Relaxed structures: Sn4SiGe5

One point defect at a time was put into Sn4SiGe5: Ge vacancy (site 4 of 5); Si-on-Ge antisite (site 5 of 5); Sn vacancy (site 3 of 4). The perfect cell has 30 atoms. Its lattice was held, and the atoms relaxed.

Sn4SiGe5 (Cm), relaxed in LDA (CP2K):
{"group": "Cm", "cell": {"a": 13.852, "b": 4.169, "c": 10.248, "beta": 119.42}, "sites": [["Ge", "2a", 0.0079, 0, 0.7519], ["Ge", "2a", 0.0932, 0.5, 0.154], ["Ge", "2a", 0.1071, 0.5, 0.3985], ["Ge", "2a", 0.2835, 0.5, 0.9289], ["Ge", "2a", 0.4147, 0, 0.6173], ["Si", "2a", 0.1951, 0, 0.7992], ["Sn", "2a", 0.2079, 0, 0.5569], ["Sn", "2a", 0.2903, 0.5, 0.1869], ["Sn", "2a", 0.4084, 0, 0.3601], ["Sn", "2a", 0.492, 0.5, 0.9962]]}

A neutral Ge vacancy (site 4 of 5) in Sn4SiGe5 (Cm), 30-atom cell, relaxed in r2SCAN (our DFT code):
29
Lattice="7.0418 -6.3578 0.0009 7.0418 6.3578 0.0009 -5.1202 0 9.0968" pbc="T T T"
Sn 7.013 -6.334 0.063
Sn 7.013 2.095 0.063
Ge 9.94 -2.119 0.414
Ge 2.615 0.004 0.622
Ge 9.656 2.115 0.623
Si 3.228 -2.119 1.78
Si 10.243 -0.023 1.773
Si 3.201 2.142 1.772
Ge 5.669 -2.119 2.187
Ge 12.603 0.061 2.317
Ge 5.561 2.058 2.317
Ge 6.215 -4.186 3.526
Ge 6.215 -0.053 3.526
Ge 6.115 4.239 3.496
Sn 1.719 -2.119 4
Sn 8.847 -0.033 4.001
Sn 1.806 2.152 4
Ge 2.442 -4.222 5.44
Ge 2.442 -0.017 5.44
Ge 2.198 4.239 5.567
Sn 5.051 -3.709 5.897
Sn 5.051 -0.529 5.897
Sn 4.86 4.239 5.873
Sn -1.302 0.186 7.346
Sn 5.739 1.933 7.347
Ge 1.331 -4.239 7.644
Ge 1.331 0.001 7.644
Sn 0.559 4.239 7.808
Sn 2.084 -2.119 9.032

A neutral Ge vacancy (site 4 of 5) in Sn4SiGe5 (Cm), 30-atom cell, relaxed in PBEsol (our DFT code):
29
Lattice="7.0394 -6.336 -0.0002 7.0394 6.336 -0.0002 -5.1198 0 9.0794" pbc="T T T"
Sn 7.001 2.126 0.042
Sn 7.001 6.322 0.042
Ge 9.927 -2.112 0.35
Ge 2.605 -0.006 0.624
Ge 9.645 2.118 0.623
Si 10.228 -0.033 1.743
Si 3.188 2.145 1.743
Si 3.23 -2.112 1.788
Ge 5.666 -2.112 2.207
Ge 12.59 0.061 2.299
Ge 5.551 2.051 2.299
Ge 6.214 -4.18 3.541
Ge 6.214 -0.044 3.541
Ge 6.118 4.224 3.472
Sn 1.727 -2.112 3.997
Sn 8.855 -0.04 3.983
Sn 1.815 2.152 3.984
Ge 2.471 -4.212 5.434
Ge 2.471 -0.012 5.434
Ge 2.204 4.224 5.58
Sn 4.865 4.224 5.843
Sn 5.082 -3.693 5.942
Sn 5.082 -0.531 5.942
Sn -1.298 0.164 7.337
Sn 5.742 1.948 7.336
Ge 1.335 -4.228 7.629
Ge 1.335 0.004 7.629
Sn 0.441 4.224 7.735
Sn 2.077 -2.112 9.04

A neutral Ge vacancy (site 4 of 5) in Sn4SiGe5 (Cm), 30-atom cell, relaxed in LDA (CP2K):
29
Lattice="6.9258 -6.2537 0.0014 6.9258 6.2537 0.0014 -5.0352 0 8.9262" pbc="T T T"
Sn 6.889 -6.238 0.055
Sn 6.889 2.069 0.055
Ge 9.773 -2.085 0.358
Ge 2.564 0 0.6
Ge 9.49 2.085 0.602
Si 10.063 -0.029 1.727
Si 3.137 2.113 1.725
Si 3.173 -2.085 1.753
Ge 5.585 -2.085 2.159
Ge 12.395 0.062 2.273
Ge 5.469 2.022 2.272
Ge 6.021 4.169 3.429
Ge 6.116 -4.12 3.481
Ge 6.116 -0.049 3.481
Sn 1.695 -2.085 3.931
Sn 8.708 -0.034 3.926
Sn 1.782 2.118 3.925
Ge 2.416 -4.153 5.337
Ge 2.416 -0.016 5.337
Ge 2.172 4.169 5.465
Sn 4.981 -3.649 5.822
Sn 4.981 -0.52 5.822
Sn 4.789 4.169 5.762
Sn -1.284 0.171 7.2
Sn 5.642 1.913 7.202
Ge 1.304 -4.171 7.505
Ge 1.304 0.002 7.505
Sn 0.528 4.169 7.652
Sn 2.042 -2.085 8.865

A neutral Si-on-Ge antisite (site 5 of 5) in Sn4SiGe5 (Cm), 30-atom cell, relaxed in r2SCAN (our DFT code):
30
Lattice="7.0418 -6.3578 0.0009 7.0418 6.3578 0.0009 -5.1202 0 9.0968" pbc="T T T"
Sn 7.14 -2.121 0.037
Sn 0.138 0 0.041
Sn 7.14 2.121 0.037
Ge 9.734 -2.129 0.657
Si 2.697 0 0.662
Ge 9.734 2.129 0.657
Si 3.261 -2.084 1.811
Si 10.315 0 1.825
Si 3.261 2.084 1.811
Ge 12.703 0 2.248
Ge 5.648 -2.114 2.254
Ge 5.648 2.114 2.254
Ge 6.27 -4.238 3.474
Ge 6.28 0 3.477
Ge 6.27 4.238 3.474
Sn 1.836 -2.116 4.02
Sn 8.889 0 4.03
Sn 1.836 2.116 4.02
Ge 2.452 -4.234 5.47
Ge 2.431 0 5.476
Ge 2.452 4.234 5.47
Sn 5.056 -4.241 5.822
Sn 5.04 0 5.811
Sn 5.056 4.241 5.822
Sn 5.843 -2.113 7.41
Sn -1.225 0 7.443
Sn 5.843 2.113 7.41
Ge 1.415 -4.244 7.694
Ge 1.394 0 7.701
Ge 1.415 4.244 7.694

A neutral Si-on-Ge antisite (site 5 of 5) in Sn4SiGe5 (Cm), 30-atom cell, relaxed in PBEsol (our DFT code):
30
Lattice="7.0394 -6.336 -0.0002 7.0394 6.336 -0.0002 -5.1198 0 9.0794" pbc="T T T"
Sn 7.139 -2.114 0.042
Sn 0.142 0 0.047
Sn 7.139 2.114 0.042
Ge 9.729 -2.123 0.66
Si 2.694 0 0.667
Ge 9.729 2.123 0.66
Si 3.259 -2.075 1.805
Si 10.311 0 1.818
Si 3.259 2.075 1.805
Ge 5.643 -2.107 2.248
Ge 12.696 0 2.239
Ge 5.643 2.107 2.248
Ge 6.269 -4.224 3.463
Ge 6.28 0 3.466
Ge 6.269 4.224 3.463
Sn 1.834 -2.109 4.003
Sn 8.886 0 4.014
Sn 1.834 2.109 4.003
Ge 2.453 -4.218 5.455
Ge 2.428 0 5.463
Ge 2.453 4.218 5.455
Sn 5.054 -4.227 5.806
Sn 5.034 0 5.793
Sn 5.054 4.227 5.806
Sn 5.841 -2.105 7.402
Sn -1.225 0 7.438
Sn 5.841 2.105 7.402
Ge 1.414 -4.23 7.678
Ge 1.391 0 7.686
Ge 1.414 4.23 7.678

A neutral Si-on-Ge antisite (site 5 of 5) in Sn4SiGe5 (Cm), 30-atom cell, relaxed in LDA (CP2K):
30
Lattice="6.9258 -6.2537 0.0014 6.9258 6.2537 0.0014 -5.0352 0 8.9262" pbc="T T T"
Sn 7.018 -2.086 0.036
Sn 0.126 0 0.039
Sn 7.018 2.086 0.036
Ge 9.567 -2.093 0.635
Si 2.644 0 0.638
Ge 9.567 2.093 0.635
Si 3.204 -2.053 1.776
Si 10.141 0 1.791
Si 3.204 2.053 1.776
Ge 5.562 -2.08 2.215
Ge 12.499 0 2.211
Ge 5.562 2.08 2.215
Ge 6.175 -4.169 3.418
Ge 6.183 0 3.42
Ge 6.175 4.169 3.418
Sn 1.811 -2.081 3.949
Sn 1.811 2.081 3.949
Sn 8.746 0 3.959
Ge 2.419 -4.165 5.367
Ge 2.401 0 5.373
Ge 2.419 4.165 5.367
Sn 4.978 -4.171 5.722
Sn 4.964 0 5.712
Sn 4.978 4.171 5.722
Sn 5.741 -2.08 7.26
Sn -1.207 0 7.289
Sn 5.741 2.08 7.26
Ge 1.383 -4.173 7.553
Ge 1.366 0 7.559
Ge 1.383 4.173 7.553

A neutral Sn vacancy (site 3 of 4) in Sn4SiGe5 (Cm), 30-atom cell, relaxed in r2SCAN (our DFT code):
29
Lattice="7.0418 -6.3578 0.0009 7.0418 6.3578 0.0009 -5.1202 0 9.0968" pbc="T T T"
Sn 7.092 -2.075 0.026
Sn 7.092 2.075 0.026
Sn 0.146 0 0.055
Ge 9.717 -2.077 0.608
Ge 2.768 0 0.636
Ge 9.717 2.077 0.608
Si 3.282 -2.159 1.788
Si 3.282 2.159 1.788
Si 10.228 0 1.869
Ge 5.654 -2.077 2.305
Ge 12.657 0 2.291
Ge 5.654 2.077 2.305
Ge 6.276 -4.226 3.487
Ge 6.276 4.226 3.487
Ge 6.049 0 3.734
Sn 1.877 -2.075 4.032
Sn 1.877 2.075 4.032
Sn 8.78 0 4.107
Ge 2.897 0 5.388
Ge 2.439 -4.215 5.506
Ge 2.439 4.215 5.506
Sn 5.066 -4.026 5.852
Sn 5.066 4.026 5.852
Sn 5.768 -1.568 7.311
Sn -1.144 0 7.332
Sn 5.768 1.568 7.311
Ge 1.532 0 7.53
Ge 1.334 -4.259 7.716
Ge 1.334 4.259 7.716

A neutral Sn vacancy (site 3 of 4) in Sn4SiGe5 (Cm), 30-atom cell, relaxed in PBEsol (our DFT code):
29
Lattice="7.0394 -6.336 -0.0002 7.0394 6.336 -0.0002 -5.1198 0 9.0794" pbc="T T T"
Sn 7.079 -2.055 0.039
Sn 0.138 0 0.043
Sn 7.079 2.055 0.039
Ge 9.713 -2.075 0.582
Ge 2.766 0 0.643
Ge 9.713 2.075 0.582
Si 3.285 -2.156 1.788
Si 10.215 0 1.847
Si 3.285 2.156 1.788
Ge 5.658 -2.051 2.332
Ge 12.646 0 2.273
Ge 5.658 2.051 2.332
Ge 6.286 -4.219 3.475
Ge 6.286 4.219 3.475
Ge 6.004 0 3.836
Sn 1.894 -2.032 4.038
Sn 1.894 2.032 4.038
Sn 8.755 0 4.078
Ge 3.063 0 5.409
Ge 2.427 -4.199 5.493
Ge 2.427 4.199 5.493
Sn 5.058 -4.036 5.832
Sn 5.058 4.036 5.832
Sn 5.726 -1.552 7.234
Sn 5.726 1.552 7.234
Sn -1.128 0 7.334
Ge 1.552 0 7.48
Ge 1.297 -4.233 7.696
Ge 1.297 4.233 7.696

A neutral Sn vacancy (site 3 of 4) in Sn4SiGe5 (Cm), 30-atom cell, relaxed in LDA (CP2K):
29
Lattice="6.9258 -6.2537 0.0014 6.9258 6.2537 0.0014 -5.0352 0 8.9262" pbc="T T T"
Sn 6.964 -2.034 0.033
Sn 0.136 0 0.045
Sn 6.964 2.034 0.033
Ge 9.551 -2.043 0.571
Ge 2.718 0 0.618
Ge 9.551 2.043 0.571
Si 3.228 -2.128 1.754
Si 10.046 0 1.829
Si 3.228 2.128 1.754
Ge 12.45 0 2.246
Ge 5.57 -2.033 2.285
Ge 5.57 2.033 2.285
Ge 6.186 -4.163 3.427
Ge 6.186 4.163 3.427
Ge 5.916 0 3.748
Sn 1.862 -2.028 3.967
Sn 8.623 0 4.032
Sn 1.862 2.028 3.967
Ge 2.952 0 5.293
Ge 2.399 -4.146 5.402
Ge 2.399 4.146 5.402
Sn 4.983 -3.979 5.743
Sn 4.983 3.979 5.743
Sn 5.651 -1.541 7.127
Sn 5.651 1.541 7.127
Sn -1.117 0 7.192
Ge 1.519 0 7.377
Ge 1.29 -4.185 7.576
Ge 1.29 4.185 7.576
